Relaxed structures: HgZn4SSe4

In HgZn4SSe4, every Zn atom was replaced by Be, Mg, Cd or Pb. Each began in the structure of HgZn4SSe4, and the atoms and the lattice relaxed within its symmetry.

HgZn4SSe4 (R3m), relaxed in HSE06 (VASP):
{"group": "R3m", "cell": {"a": 4.047, "c": 49.998}, "sites": [["Hg", "3a", 0, 0, 0.7983], ["S", "3a", 0, 0, 0.9501], ["Se", "3a", 0, 0, 0.1551], ["Se", "3a", 0, 0, 0.3468], ["Se", "3a", 0, 0, 0.5537], ["Se", "3a", 0, 0, 0.7457], ["Zn", "3a", 0, 0, 0.2042], ["Zn", "3a", 0, 0, 0.3961], ["Zn", "3a", 0, 0, 0.6031], ["Zn", "3a", 0, 0, 0.997]]}

HgZn4SSe4 (R3m), relaxed in PBEsol (VASP):
{"group": "R3m", "cell": {"a": 4.004, "c": 49.572}, "sites": [["Hg", "3a", 0, 0, 0.202], ["S", "3a", 0, 0, 0.05], ["Se", "3a", 0, 0, 0.2546], ["Se", "3a", 0, 0, 0.446], ["Se", "3a", 0, 0, 0.6533], ["Se", "3a", 0, 0, 0.8445], ["Zn", "3a", 0, 0, 0.0032], ["Zn", "3a", 0, 0, 0.3967], ["Zn", "3a", 0, 0, 0.6041], ["Zn", "3a", 0, 0, 0.7955]]}

HgBe4SSe4 (R3m), relaxed in PBEsol (VASP):
{"group": "R3m", "cell": {"a": 3.692, "c": 46.663}, "sites": [["Be", "3a", 0, 0, 0.0045], ["Be", "3a", 0, 0, 0.3957], ["Be", "3a", 0, 0, 0.6077], ["Be", "3a", 0, 0, 0.7921], ["Hg", "3a", 0, 0, 0.2043], ["S", "3a", 0, 0, 0.049], ["Se", "3a", 0, 0, 0.2592], ["Se", "3a", 0, 0, 0.4432], ["Se", "3a", 0, 0, 0.6551], ["Se", "3a", 0, 0, 0.8391]]}

HgBe4SSe4 (R3m), relaxed in r2SCAN (VASP):
{"group": "R3m", "cell": {"a": 3.718, "c": 46.958}, "sites": [["Be", "3a", 0, 0, 0.2078], ["Be", "3a", 0, 0, 0.3923], ["Be", "3a", 0, 0, 0.6041], ["Be", "3a", 0, 0, 0.9955], ["Hg", "3a", 0, 0, 0.7958], ["S", "3a", 0, 0, 0.9511], ["Se", "3a", 0, 0, 0.1609], ["Se", "3a", 0, 0, 0.3449], ["Se", "3a", 0, 0, 0.5568], ["Se", "3a", 0, 0, 0.7408]]}

HgMg4SSe4 (R3m), relaxed in PBEsol (VASP):
{"group": "R3m", "cell": {"a": 4.194, "c": 51.136}, "sites": [["Hg", "3a", 0, 0, 0.2009], ["Mg", "3a", 0, 0, 0.0025], ["Mg", "3a", 0, 0, 0.3971], ["Mg", "3a", 0, 0, 0.6019], ["Mg", "3a", 0, 0, 0.7973], ["S", "3a", 0, 0, 0.0503], ["Se", "3a", 0, 0, 0.2526], ["Se", "3a", 0, 0, 0.4474], ["Se", "3a", 0, 0, 0.6523], ["Se", "3a", 0, 0, 0.8477]]}

HgMg4SSe4 (R3m), relaxed in r2SCAN (VASP):
{"group": "R3m", "cell": {"a": 4.197, "c": 51.344}, "sites": [["Hg", "3a", 0, 0, 0.7989], ["Mg", "3a", 0, 0, 0.2029], ["Mg", "3a", 0, 0, 0.3978], ["Mg", "3a", 0, 0, 0.6028], ["Mg", "3a", 0, 0, 0.9975], ["S", "3a", 0, 0, 0.9498], ["Se", "3a", 0, 0, 0.1528], ["Se", "3a", 0, 0, 0.3476], ["Se", "3a", 0, 0, 0.5528], ["Se", "3a", 0, 0, 0.7471]]}

HgCd4SSe4 (R3m), relaxed in HSE06 (VASP):
{"group": "R3m", "cell": {"a": 4.314, "c": 52.868}, "sites": [["Cd", "3a", 0, 0, 0.0021], ["Cd", "3a", 0, 0, 0.3979], ["Cd", "3a", 0, 0, 0.6011], ["Cd", "3a", 0, 0, 0.7988], ["Hg", "3a", 0, 0, 0.2002], ["S", "3a", 0, 0, 0.0504], ["Se", "3a", 0, 0, 0.2507], ["Se", "3a", 0, 0, 0.4483], ["Se", "3a", 0, 0, 0.6515], ["Se", "3a", 0, 0, 0.8491]]}

HgCd4SSe4 (R3m), relaxed in PBEsol (VASP):
{"group": "R3m", "cell": {"a": 4.28, "c": 52.381}, "sites": [["Cd", "3a", 0, 0, 0.2014], ["Cd", "3a", 0, 0, 0.3987], ["Cd", "3a", 0, 0, 0.6023], ["Cd", "3a", 0, 0, 0.9978], ["Hg", "3a", 0, 0, 0.7998], ["S", "3a", 0, 0, 0.9495], ["Se", "3a", 0, 0, 0.1511], ["Se", "3a", 0, 0, 0.3484], ["Se", "3a", 0, 0, 0.5519], ["Se", "3a", 0, 0, 0.7492]]}

HgCd4SSe4 (R3m), relaxed in r2SCAN (VASP):
{"group": "R3m", "cell": {"a": 4.313, "c": 52.796}, "sites": [["Cd", "3a", 0, 0, 0.2014], ["Cd", "3a", 0, 0, 0.3988], ["Cd", "3a", 0, 0, 0.6022], ["Cd", "3a", 0, 0, 0.9979], ["Hg", "3a", 0, 0, 0.7997], ["S", "3a", 0, 0, 0.9496], ["Se", "3a", 0, 0, 0.1511], ["Se", "3a", 0, 0, 0.3484], ["Se", "3a", 0, 0, 0.5518], ["Se", "3a", 0, 0, 0.7491]]}

HgPb4SSe4 (R3m), unstable to distortion according to a learned potential, relaxed in PBEsol (VASP):
{"group": "R3m", "cell": {"a": 4.285, "c": 65.705}, "sites": [["Hg", "3a", 0, 0, 0.7992], ["Pb", "3a", 0, 0, 0.1948], ["Pb", "3a", 0, 0, 0.4021], ["Pb", "3a", 0, 0, 0.5985], ["Pb", "3a", 0, 0, 0.9981], ["S", "3a", 0, 0, 0.951], ["Se", "3a", 0, 0, 0.1455], ["Se", "3a", 0, 0, 0.3536], ["Se", "3a", 0, 0, 0.5503], ["Se", "3a", 0, 0, 0.7571]]}

HgPb4SSe4 (R3m), unstable to distortion according to a learned potential, relaxed in r2SCAN (VASP):
{"group": "R3m", "cell": {"a": 4.29, "c": 67.82}, "sites": [["Hg", "3a", 0, 0, 0.2008], ["Pb", "3a", 0, 0, 0.0014], ["Pb", "3a", 0, 0, 0.4014], ["Pb", "3a", 0, 0, 0.5973], ["Pb", "3a", 0, 0, 0.8052], ["S", "3a", 0, 0, 0.0493], ["Se", "3a", 0, 0, 0.2428], ["Se", "3a", 0, 0, 0.4502], ["Se", "3a", 0, 0, 0.6465], ["Se", "3a", 0, 0, 0.855]]}

HgCd4SSe4 (R3m), held on the lattice of HgZn4SSe4, relaxed in HSE06 (VASP):
{"group": "R3m", "cell": {"a": 4.047, "c": 49.996}, "sites": [["Cd", "3a", 0, 0, 0.0026], ["Cd", "3a", 0, 0, 0.3974], ["Cd", "3a", 0, 0, 0.6016], ["Cd", "3a", 0, 0, 0.7986], ["Hg", "3a", 0, 0, 0.2006], ["S", "3a", 0, 0, 0.0509], ["Se", "3a", 0, 0, 0.2507], ["Se", "3a", 0, 0, 0.4476], ["Se", "3a", 0, 0, 0.6516], ["Se", "3a", 0, 0, 0.8485]]}

HgCd4SSe4 (R3m), held on the lattice of HgZn4SSe4, relaxed in PBEsol (VASP):
{"group": "R3m", "cell": {"a": 4.004, "c": 49.572}, "sites": [["Cd", "3a", 0, 0, 0.2016], ["Cd", "3a", 0, 0, 0.3981], ["Cd", "3a", 0, 0, 0.6029], ["Cd", "3a", 0, 0, 0.9971], ["Hg", "3a", 0, 0, 0.7993], ["S", "3a", 0, 0, 0.949], ["Se", "3a", 0, 0, 0.1518], ["Se", "3a", 0, 0, 0.3483], ["Se", "3a", 0, 0, 0.5527], ["Se", "3a", 0, 0, 0.7492]]}

HgCd4SSe4 (R3m), held on the lattice of HgZn4SSe4, relaxed in r2SCAN (VASP):
{"group": "R3m", "cell": {"a": 4.023, "c": 49.901}, "sites": [["Cd", "3a", 0, 0, 0.2015], ["Cd", "3a", 0, 0, 0.3982], ["Cd", "3a", 0, 0, 0.6027], ["Cd", "3a", 0, 0, 0.9972], ["Hg", "3a", 0, 0, 0.7992], ["S", "3a", 0, 0, 0.9491], ["Se", "3a", 0, 0, 0.1518], ["Se", "3a", 0, 0, 0.3484], ["Se", "3a", 0, 0, 0.5527], ["Se", "3a", 0, 0, 0.7492]]}
